Relaxed structures from a DFT study of interstitial Ti in GaP (F-43m)

They can include metastable forms and reference structures, such as a clean host or a free molecule. Learned potentials proposed many of the starting structures, and made any amorphous part.

A periodic cell (Ga27P27Ti, charge -2, net moment 2 μB), relaxed in HSE06:
55
Lattice="-8.178 0 8.178 0 8.178 8.178 -8.178 8.178 0" pbc="T T T"
Ga -2.785 2.789 0.005
Ga -0.114 0.156 0.073
Ga -2.726 0.026 2.726
Ga -2.736 5.479 2.742
Ga -5.471 2.705 2.765
P -4.092 4.088 4.106
P -6.813 6.82 4.07
P -9.546 9.565 4.103
Ga -10.788 5.429 5.363
Ga -8.17 8.19 5.44
Ga -5.41 10.789 5.41
Ga -5.463 5.459 5.458
Ga -10.926 10.891 5.487
Ga -8.18 13.646 5.607
P -6.825 4.085 6.823
P -9.538 6.824 6.791
P -4.077 6.812 6.819
P -12.293 9.516 6.817
P -6.796 9.536 6.803
P -9.55 12.246 6.84
Ga -8.188 5.469 8.179
Ga -10.927 8.151 8.17
Ga -5.446 8.18 8.18
Ga -13.633 10.896 8.184
Ga -8.162 10.894 8.18
Ga -10.876 13.629 8.179
Ga -5.597 13.653 8.185
P -12.303 6.779 9.515
P -6.804 6.816 9.542
P -9.52 9.491 9.535
P -4.107 9.561 9.546
P -12.215 12.234 9.503
P -9.557 4.112 9.551
P -15.018 9.61 9.593
P -6.815 12.245 9.563
P -9.556 15.015 9.554
Ga -5.367 5.436 10.795
Ga -8.184 2.788 10.944
Ga -8.165 8.146 10.944
Ga -13.637 8.17 10.862
Ga -10.883 10.866 10.881
Ga -8.161 13.632 10.861
P -12.241 9.485 12.228
P -14.854 12.237 12.174
P -9.491 12.236 12.198
P -12.19 14.986 12.176
P -9.518 6.78 12.32
P -6.793 9.497 12.309
Ga -10.886 8.172 13.635
Ga -8.177 10.892 13.621
Ti -13.733 13.634 13.745
Ga -13.651 16.264 13.699
P -12.166 12.243 14.831
P -9.614 9.624 14.998
P -15.208 15.122 15.225

A periodic cell (Ga27P27Ti, charge +4), relaxed in DD-RSH-CAM:
55
Lattice="-8.178 0 8.178 0 8.178 8.178 -8.178 8.178 0" pbc="T T T"
Ga -0.1 0.1 0.101
Ga -2.661 2.66 0.091
Ga -5.455 5.472 0.203
Ga -2.651 0.098 2.652
Ga -0.091 2.658 2.662
Ga -5.454 2.757 2.76
Ga -2.759 5.446 2.763
Ga -8.164 5.463 2.767
Ga -5.473 8.162 2.769
P -4.109 4.102 4.111
P -6.816 6.808 4.114
P -9.547 9.544 4.151
Ga -5.466 0.212 5.464
Ga -8.171 2.759 5.475
Ga -2.758 2.758 5.457
Ga -10.728 5.471 5.474
Ga -5.464 5.454 5.468
Ga -0.204 5.471 5.455
Ga -8.161 8.16 5.459
Ga -2.765 8.162 5.474
Ga -5.465 10.729 5.465
P -6.821 4.101 6.822
P -4.11 6.812 6.819
P -9.525 6.858 6.867
P -6.852 9.527 6.857
P -12.246 9.576 6.862
P -9.574 12.252 6.852
Ga -5.474 2.758 8.171
Ga -8.169 5.446 8.169
Ga -2.765 5.465 8.166
Ga -10.904 8.203 8.206
Ga -5.455 8.162 8.166
Ga -8.192 10.915 8.195
P -6.868 6.86 9.526
P -4.145 9.548 9.549
P -12.258 12.252 9.534
P -9.552 4.136 9.555
P -12.243 6.857 9.586
P -14.958 9.547 9.561
P -9.558 9.572 9.551
P -6.845 12.253 9.575
P -9.551 14.946 9.556
Ga -5.474 5.473 10.724
Ga -8.209 8.209 10.898
Ga -10.915 10.915 10.915
P -9.58 6.862 12.241
P -6.863 9.576 12.246
P -12.252 9.527 12.255
P -14.992 12.271 12.294
P -9.534 12.252 12.261
P -12.286 14.98 12.293
Ti -13.642 13.643 13.643
P -9.558 9.548 14.96
P -12.289 12.269 14.995
P -14.996 14.98 14.998

A periodic cell (Ga27P27Ti, charge +3, net moment 1 μB), relaxed in DD-RSH-CAM:
55
Lattice="-8.178 0 8.178 0 8.178 8.178 -8.178 8.178 0" pbc="T T T"
Ga -0.094 0.096 0.091
Ga -2.686 2.696 0.07
Ga -5.469 5.474 0.179
Ga -2.662 0.093 2.657
Ga -0.077 2.69 2.674
Ga -5.451 2.75 2.758
Ga -2.755 5.448 2.757
Ga -8.172 5.462 2.761
Ga -5.473 8.169 2.76
P -4.107 4.103 4.112
P -6.821 6.815 4.11
P -9.545 9.55 4.135
Ga -5.467 0.165 5.463
Ga -8.173 2.749 5.478
Ga -2.755 2.749 5.455
Ga -10.753 5.473 5.461
Ga -5.466 5.46 5.467
Ga -0.172 5.475 5.466
Ga -8.172 8.168 5.459
Ga -2.756 8.169 5.477
Ga -5.464 10.755 5.465
P -6.82 4.1 6.822
P -4.106 6.812 6.822
P -9.574 12.253 6.846
P -9.531 6.849 6.859
P -6.847 9.525 6.852
P -12.257 9.568 6.852
Ga -5.475 2.75 8.175
Ga -8.172 5.448 8.173
Ga -2.758 5.462 8.173
Ga -10.907 8.2 8.201
Ga -5.453 8.167 8.172
Ga -8.192 10.912 8.193
P -6.857 6.852 9.531
P -4.133 9.553 9.546
P -12.263 12.253 9.536
P -9.554 4.133 9.551
P -12.249 6.851 9.579
P -14.973 9.552 9.562
P -9.554 9.563 9.554
P -6.846 12.25 9.579
P -9.552 14.961 9.554
Ga -5.464 5.476 10.756
Ga -8.202 8.201 10.906
Ga -10.916 10.911 10.916
P -9.576 6.852 12.252
P -12.255 9.524 12.26
P -6.852 9.57 12.255
P -15.005 12.235 12.281
P -9.531 12.248 12.263
P -12.241 14.995 12.262
Ti -13.648 13.658 13.637
P -9.563 9.556 14.977
P -12.274 12.253 15.01
P -15.025 14.995 15.043

A periodic cell (Ga27P27Ti, charge +2, net moment 2 μB), relaxed in DD-RSH-CAM:
55
Lattice="-8.178 0 8.178 0 8.178 8.178 -8.178 8.178 0" pbc="T T T"
Ga -2.702 2.699 0.013
Ga -5.463 5.451 0.016
Ga -8.166 8.166 0.013
Ga -5.435 2.72 2.745
Ga -2.721 5.438 2.744
Ga -8.16 5.454 2.715
Ga -10.874 8.167 2.721
Ga -5.451 8.179 2.729
Ga -8.167 10.876 2.727
P -4.078 4.078 4.102
P -6.793 6.796 4.096
P -9.538 9.534 4.1
Ga -8.179 8.15 5.409
Ga -8.163 2.697 5.479
Ga -5.435 5.438 5.459
Ga -13.637 8.168 5.483
Ga -2.704 8.18 5.475
Ga -10.899 10.897 5.458
Ga -8.17 13.629 5.487
Ga -10.773 5.562 5.576
Ga -5.613 10.772 5.634
P -6.792 4.07 6.818
P -4.07 6.795 6.817
P -12.258 9.535 6.819
P -9.534 12.247 6.823
P -9.463 6.852 6.9
P -6.884 9.422 6.91
Ga -8.167 5.37 8.191
Ga -10.953 8.153 8.183
Ga -5.381 8.152 8.201
Ga -13.633 10.875 8.188
Ga -8.171 10.922 8.194
Ga -10.869 13.631 8.185
P -6.875 6.855 9.484
P -9.459 9.426 9.483
P -9.524 14.984 9.549
P -9.54 4.069 9.565
P -12.264 6.794 9.565
P -14.986 9.527 9.55
P -4.075 9.535 9.564
P -12.241 12.243 9.559
P -6.799 12.246 9.558
Ga -5.556 5.564 10.797
Ga -10.729 10.786 10.755
Ga -8.159 8.153 10.976
P -9.54 6.795 12.288
P -6.794 9.534 12.282
P -12.259 9.583 12.284
P -14.968 12.24 12.297
Ti -12.259 12.225 12.281
P -9.533 12.244 12.267
P -12.256 14.971 12.281
P -9.524 9.527 15.011
P -12.273 12.24 14.992
P -14.986 14.983 15.01

A periodic cell (Ga27P27Ti, charge +1, net moment 3 μB), relaxed in DD-RSH-CAM:
55
Lattice="-8.178 0 8.178 0 8.178 8.178 -8.178 8.178 0" pbc="T T T"
Ga -8.168 8.168 0.012
Ga -5.44 2.715 2.741
Ga -2.717 5.436 2.741
Ga -10.884 8.156 2.732
Ga -5.448 8.166 2.733
Ga -8.159 10.879 2.738
P -4.078 4.075 4.102
P -6.8 6.79 4.094
P -9.538 9.53 4.098
Ga -8.167 8.161 5.419
Ga -5.44 5.436 5.463
Ga -13.627 8.156 5.474
Ga -2.71 8.166 5.47
Ga -10.895 10.893 5.463
Ga -8.16 13.618 5.476
Ga -10.783 5.556 5.576
Ga -5.555 10.778 5.579
P -6.796 4.061 6.82
P -4.07 6.79 6.824
P -12.26 9.53 6.819
P -9.533 12.254 6.824
P -9.465 6.856 6.894
P -6.859 9.46 6.887
Ga -8.167 5.379 8.191
Ga -10.94 8.161 8.191
Ga -5.392 8.161 8.193
Ga -13.621 10.878 8.197
Ga -8.167 10.925 8.192
Ga -2.713 10.881 8.185
Ga -10.881 13.618 8.197
Ga -5.453 13.62 8.185
P -6.869 6.857 9.489
P -9.472 9.46 9.498
P -9.525 14.981 9.549
P -9.536 4.061 9.564
P -12.264 6.79 9.559
P -14.982 9.523 9.554
P -4.072 9.531 9.564
P -12.251 12.253 9.558
P -6.8 12.255 9.559
Ga -5.551 5.554 10.805
Ga -10.781 10.778 10.802
Ga -8.175 13.619 10.906
Ga -8.166 8.161 10.966
P -9.533 6.79 12.289
P -12.257 9.529 12.279
P -6.795 9.531 12.286
P -14.975 12.252 12.285
Ti -12.257 12.263 12.279
P -9.538 12.255 12.275
P -12.255 14.976 12.281
Ga -8.176 10.882 13.644
P -9.531 9.524 15.006
P -12.261 12.254 15.002
P -14.987 14.981 15.011

A periodic cell (Ga27P27Ti, net moment 2 μB), relaxed in DD-RSH-CAM:
55
Lattice="-8.178 0 8.178 0 8.178 8.178 -8.178 8.178 0" pbc="T T T"
Ga -2.731 5.458 2.729
P -4.091 4.085 4.09
P -6.808 6.805 4.069
P -9.546 9.545 4.088
Ga -8.184 8.156 5.405
Ga -10.784 5.527 5.548
Ga -5.449 5.457 5.451
Ga -10.901 10.907 5.457
Ga -8.161 13.618 5.475
Ga -5.575 10.791 5.599
P -6.803 4.077 6.81
P -4.069 6.803 6.816
P -12.273 9.545 6.811
P -9.538 12.267 6.822
P -9.494 6.858 6.871
P -6.881 9.454 6.877
Ga -8.186 0.024 8.165
Ga -8.184 5.398 8.178
Ga -10.96 8.161 8.181
Ga -5.406 8.163 8.184
Ga -13.62 10.904 8.196
Ga -8.187 10.914 8.186
Ga -2.745 10.911 8.166
Ga -10.875 13.625 8.197
Ga -5.485 13.619 8.169
P -12.294 6.803 9.549
P -6.875 6.858 9.489
P -14.992 9.546 9.542
P -9.497 9.463 9.495
P -6.819 12.259 9.536
P -9.528 15.017 9.53
P -9.55 4.076 9.555
P -4.08 9.537 9.553
P -12.255 12.28 9.555
Ga -5.553 5.546 10.802
Ga -10.752 10.833 10.793
Ga -13.63 8.198 10.912
Ga -16.337 10.904 10.919
Ga -5.456 10.9 10.899
Ga -8.179 13.632 10.865
Ga -10.895 16.337 10.908
Ga -8.182 8.166 10.956
P -9.504 12.296 12.227
P -9.545 6.803 12.289
P -6.805 9.538 12.276
P -12.285 9.581 12.277
P -14.964 12.268 12.288
Ti -12.247 12.278 12.284
P -12.272 14.984 12.267
Ga -10.913 8.199 13.625
Ga -8.184 10.909 13.615
Ga -13.629 16.337 13.635
P -9.55 9.565 14.981
P -12.319 12.272 15.002
P -15.001 15.008 15

A periodic cell (Ga27P27Ti, charge -1, net moment 1 μB), relaxed in DD-RSH-CAM:
55
Lattice="-8.178 0 8.178 0 8.178 8.178 -8.178 8.178 0" pbc="T T T"
Ga -10.895 8.169 2.731
Ga -8.158 10.911 2.757
P -4.09 4.083 4.091
P -6.811 6.803 4.066
P -9.54 9.544 4.087
Ga -8.191 8.146 5.41
Ga -5.45 5.46 5.453
Ga -10.819 5.551 5.51
Ga -10.896 10.9 5.461
Ga -8.159 13.611 5.475
Ga -5.604 10.803 5.594
P -6.804 4.072 6.808
P -4.06 6.803 6.811
P -12.275 9.544 6.817
P -9.532 12.26 6.827
P -9.501 6.834 6.864
P -6.872 9.433 6.881
Ga -8.176 0.026 8.175
Ga -8.177 5.394 8.186
Ga -5.398 8.145 8.197
Ga -10.955 8.15 8.174
Ga -13.605 10.915 8.203
Ga -8.183 10.895 8.185
Ga -10.874 13.618 8.198
Ga -5.478 13.614 8.154
P -12.299 6.803 9.548
P -6.852 6.835 9.511
P -9.491 9.442 9.499
P -4.075 9.545 9.546
P -12.223 12.274 9.538
P -6.823 12.263 9.531
P -9.529 15.019 9.53
P -9.553 4.068 9.553
P -14.986 9.56 9.551
Ga -5.521 5.543 10.847
Ga -10.758 10.833 10.768
Ga -10.907 5.459 10.905
Ga -13.616 8.214 10.93
Ga -5.459 10.9 10.896
Ga -8.195 13.624 10.877
Ga -8.169 8.147 10.96
P -9.531 12.277 12.221
P -9.55 6.802 12.298
P -6.813 9.545 12.277
P -12.277 9.626 12.276
P -14.994 12.259 12.315
Ti -12.267 12.292 12.268
P -12.264 15.045 12.268
Ga -10.925 8.215 13.611
Ga -8.197 10.915 13.605
Ga -13.63 16.347 13.631
P -9.547 9.563 14.983
P -12.322 12.259 14.979
P -15.002 15.013 14.998
Ga -10.931 10.917 16.33

A periodic cell (Ga27P27Ti, charge -2), relaxed in DD-RSH-CAM:
55
Lattice="-8.178 0 8.178 0 8.178 8.178 -8.178 8.178 0" pbc="T T T"
P -4.089 4.084 4.091
P -6.816 6.803 4.06
P -9.539 9.542 4.084
Ga -8.176 8.158 5.413
Ga -10.846 5.549 5.521
Ga -5.458 5.46 5.458
Ga -5.545 10.816 5.549
Ga -10.894 10.9 5.464
Ga -8.145 13.602 5.467
P -6.807 4.056 6.809
P -4.057 6.799 6.816
P -12.274 9.541 6.817
P -9.533 12.269 6.824
P -9.501 6.833 6.856
P -6.846 9.473 6.86
Ga -8.187 0.024 8.172
Ga -8.173 5.396 8.185
Ga -10.944 8.157 8.182
Ga -5.402 8.155 8.186
Ga -13.591 10.908 8.216
Ga -8.176 10.915 8.182
Ga -10.887 13.602 8.21
Ga -5.471 13.611 8.151
P -12.299 6.802 9.543
P -6.842 6.831 9.516
P -14.991 9.547 9.546
P -9.497 9.473 9.511
P -4.074 9.543 9.549
P -12.24 12.287 9.548
P -6.824 12.274 9.537
P -9.534 15.015 9.532
P -9.546 4.056 9.554
Ga -10.813 10.816 10.806
Ga -10.901 5.46 10.9
Ga -5.5 5.54 10.852
Ga -13.618 8.203 10.919
Ga -16.316 10.912 10.949
Ga -5.464 10.901 10.895
Ga -8.212 13.61 10.892
Ga -10.905 16.335 10.92
Ga -8.172 8.154 10.956
P -9.56 12.303 12.232
P -9.542 6.8 12.301
P -6.812 9.544 12.284
P -12.278 9.552 12.255
P -14.979 12.29 12.297
Ti -12.268 12.29 12.269
P -12.265 15.022 12.272
Ga -10.929 8.204 13.606
Ga -8.22 10.923 13.587
Ga -13.619 16.335 13.63
P -9.558 9.556 14.978
P -12.303 12.302 14.987
P -15.006 15.015 15.002
Ga -10.945 10.92 16.322

A periodic cell (Ga27P27Ti, charge -2, net moment 2 μB), relaxed in DD-RSH-CAM:
55
Lattice="-8.178 0 8.178 0 8.178 8.178 -8.178 8.178 0" pbc="T T T"
Ga -0.071 0.091 0.036
Ga -2.716 0.037 2.729
P -4.092 4.095 4.095
P -6.819 6.819 4.084
P -9.537 9.571 4.11
Ga -10.823 5.461 5.401
Ga -5.434 10.803 5.437
Ga -5.458 5.459 5.461
Ga -8.18 8.184 5.455
Ga -10.915 10.906 5.475
Ga -8.196 13.646 5.54
P -6.82 4.088 6.824
P -9.538 6.82 6.808
P -4.081 6.818 6.824
P -12.274 9.524 6.805
P -6.816 9.534 6.815
P -9.546 12.26 6.832
Ga -8.191 5.454 8.184
Ga -10.919 8.157 8.164
Ga -5.45 8.184 8.182
Ga -13.63 10.883 8.174
Ga -8.172 10.9 8.175
Ga -2.782 10.942 8.168
Ga -10.887 13.631 8.193
Ga -5.535 13.666 8.216
P -9.562 4.092 9.545
P -12.276 6.8 9.531
P -6.817 6.816 9.533
P -9.524 9.507 9.54
P -4.107 9.562 9.549
P -12.239 12.229 9.526
P -15.004 9.573 9.574
P -6.818 12.248 9.553
P -9.551 15.011 9.554
Ga -5.412 5.438 10.812
Ga -8.181 2.756 10.926
Ga -10.904 5.467 10.911
Ga -13.635 8.168 10.885
Ga -8.154 8.154 10.934
Ga -10.883 10.877 10.902
Ga -5.474 10.888 10.937
Ga -8.177 13.631 10.882
P -12.241 9.495 12.246
P -14.958 12.236 12.231
P -9.512 12.248 12.24
P -12.195 14.995 12.155
P -9.517 6.792 12.287
P -6.795 9.505 12.31
Ga -10.881 8.162 13.634
Ga -8.171 10.892 13.627
Ti -13.684 13.65 13.675
Ga -13.617 16.285 13.662
P -12.227 12.264 14.901
P -9.596 9.601 14.99
P -15.12 15.077 15.145
